Crystal record: TaMoS3Te (P3m1)

The starting structure is that of MoS2 (P6_3/mmc), with 1/2 of the Mo replaced by Ta and 1/4 of the S replaced by Te in one ordered arrangement.

We optimised the atoms and lattice with plane-wave PBE+D3(BJ), keeping the symmetry. For comparison we relaxed it with r2SCAN+D3(BJ)-ATM.

Computing times, on virtual CPUs of a shared Intel Xeon (Granite Rapids) server
Method | k-points | One run
PBE+D3(BJ) | 12×12×3 | 54 s on 1 CPU
r2SCAN+D3(BJ)-ATM | 12×12×3 | 42 s on 1 CPU
One run is the wall time to compute the 6-atom cell from scratch, at fixed geometry with those k-points, plus any analysis of its bands, orbitals and charges, which differs between methods.

The density of states is a broadened average over interpolated bands, and can be 20% or more from the value at the Fermi level itself. The formation energy's elemental references include the S8 molecule.

The crystal is trigonal, P3m1 (No. 156), with a = 3.313 Å, c = 12.327 Å. Its sites are S 1c (2/3, 1/3, 0.6291), 1c (2/3, 1/3, 0.8823), 1b (1/3, 2/3, 0.1134); Mo 1c (2/3, 1/3, 0.2313); Te 1b (1/3, 2/3, 0.3880); Ta 1b (1/3, 2/3, 0.7559).

Property | PBE+D3(BJ) | r2SCAN+D3(BJ)-ATM
Formation energy (eV/atom) | −0.895 | −0.955
Volume per atom (Å³) | 19.52 | 20.51
Density of states at E_F (states/eV per atom) | 0.43 | 0.42

It has no band gap in PBE+D3(BJ), and the states at the Fermi level are mainly Ta d and S p.